Orthorhombic Sc2NiP from first principles

Sc2NiP was built from Sc2NiAs (Amm2) by replacing As by P.

Method
We optimised the atoms and lattice with plane-wave r2SCAN in our DFT code, keeping the symmetry. We then ran RPA@r2SCAN (VASP) on the result. For comparison we relaxed it with the hybrid HSE06 (our DFT code) and PBEsol (our DFT code).

Computing times, on virtual CPUs of a shared AMD EPYC server
Method | k-points | One run
r2SCAN (our DFT code) | 10×11×11 | 59 s on 1 CPU
PBEsol (our DFT code) | 10×11×11 | 44 s on 1 CPU
r2SCAN+rVV10 (our DFT code) | 10×11×11 | 45 s on 1 CPU
r2SCAN-L (VASP) | 10×11×11 | not given
HSE06 (our DFT code) | 8×9×9 | 57 s on 4 CPUs
RPA@r2SCAN (VASP) | n/a | not given
PBEsol+DMFT (w2dynamics) | 10×10×10 | not given
One run is the wall time to compute the 4-atom cell from scratch, at fixed geometry with those k-points, plus any analysis of its bands, orbitals and charges, which differs between methods. The RPA's time for a cell covers about twenty starts of its program, on the primitive cell and several k-meshes, which count as one run. DMFT's k-points and times are for primitive cells, which can have fewer atoms, and one run covers its bands and all the iterations of its loop.

The properties listed below are for a state with no moment on Ni. The formation energy's elemental references include orthorhombic P. The RPA's numerical error is about 5 meV per atom in a crystal with a clear gap and 15 in one without, or at times three times that, so it doesn't resolve smaller differences. Its formation energies count from magnetic elements whose own energies can be 0.1 to 0.2 eV per atom off. HSE06 tends to make a metal's bands too wide and its moments too large, so a GGA is often nearer to measurement. The density of states is a broadened average over interpolated bands, and can be 20% or more from the value at the Fermi level itself.

Structure
The crystal is orthorhombic (Amm2). Its primitive cell in fractional coordinates:
a, b, c = 3.755, 5.199, 5.199 Å; α, β, γ = 41.15°, 90°, 90°
Sc 0 0.9966 0.9966
Sc 0.5 0.7133 0.7133
Ni 0 0.2795 0.2795
P 0.5 0.4268 0.4268

Properties
Property | Method and value
Formation energy (eV/atom) | r2SCAN gives −1.113, HSE06 gives −1.141, PBEsol gives −1.075, RPA@r2SCAN gives −1.075
Volume per atom (Å³) | r2SCAN gives 16.70, HSE06 gives 16.68, PBEsol gives 16.25
Bulk modulus (GPa) | HSE06 gives 118, PBEsol gives 119
Density of states at E_F (states/eV per atom) | r2SCAN gives 0.58, HSE06 gives 0.39, PBEsol gives 0.74
Shear modulus (GPa) | HSE06 gives 75, PBEsol gives 70
Debye temperature from elasticity (K) | HSE06 gives 528, PBEsol gives 511

It has no band gap in r2SCAN, and the states at the Fermi level are mainly Sc d. It has none in HSE06 either. Dynamical mean-field theory (PBEsol+DMFT in w2dynamics; U = 8.5 eV and J = 0.93 eV on Ni d; a static U of 2 eV on P p) describes the paramagnet at 600 K. Such results depend on U and J, and some true Mott insulators stay metals. The paramagnet is a Fermi liquid. It has a mass enhancement of 1.1 and no large unscreened d moment.

Stability
At 0 K, r2SCAN finds no imaginary vibration at the zone centre.